Ti3SiRu4 (Im-3m)

This crystal was derived from TiRu (Pm-3m) by replacing 25% of the Ti by Si in an ordered pattern.

Structure relaxed by PBEsol in the program Quantum ESPRESSO. Relaxed separately: the machine-learned potential PET-OMAD-S.

Computing times, on virtual CPUs of a shared server
Method | k-points | Work | Runs | Total CPU time
PBEsol (Quantum ESPRESSO) | 9×9×9 | 5 cells of 8 atoms, relaxed, with phonons, elastic constants and thermal expansion | 154 | 180 h
PET-OMAD-S | n/a | 5 cells of 8 atoms, relaxed, with phonons, elastic constants and thermal expansion | 128 | 1.1 min
This crystal was computed as one of a series. A total includes any relaxation, mostly from another method's geometry, and further runs for band edges, spin states, other properties or references, whose cells and meshes can differ.

The thermal expansion is from quasi-harmonic theory to first order, for the perfect crystal. Against 85 measured crystals, PBEsol's mean coefficient was typically 8% off in insulators and 12% in metals, mostly too low, and one time in ten a quarter off or more. The phonons were computed in supercells, with k-meshes of their own and a smearing of 0.3 eV. The learned potential's expansion is only a rough guide: typically 10% off PBEsol's, and at times a third or more. A metal's electrons add a small part, which the learned potential leaves out. The heat capacity is that of harmonic phonons and any free electrons at the static lattice, with the work of expansion. Against 97 measured crystals, PBEsol's heat capacity was typically 1.5% off, and one time in ten 5% or more.

Method | Formation energy (eV/atom) | Volume per atom (Å³) | Mean linear thermal expansion coefficient at 300 K (10⁻⁶/K) | Heat capacity at constant pressure at 300 K (J/(K·mol of atoms))
PBEsol | −0.825 | 13.57 | 6.58 | 22.8
PET-OMAD-S | −0.820 | 13.56 | 7.48 | 22.7

It has no band gap in PBEsol, and the states at the Fermi level are mainly Ti d, Ru d and Ru p.

At 0 K, PBEsol finds no imaginary vibration at the zone centre. Its PBEsol energy of mixing from TiRu and SiRu in the Pm-3m structure is −79 meV/atom.

The crystal is cubic (Im-3m). Its primitive cell in extended XYZ format, in Å:
8
Lattice="3.0048 3.0048 3.0048 -3.0048 3.0048 -3.0048 -3.0048 3.0048 3.0048" pbc="T T T"
Si 0 0 0
Ti -3.005 3.005 0
Ti 0 3.005 3.005
Ti 0 3.005 0
Ru 1.502 1.502 1.502
Ru -1.502 4.507 1.502
Ru -1.502 1.502 1.502
Ru -1.502 1.502 -1.502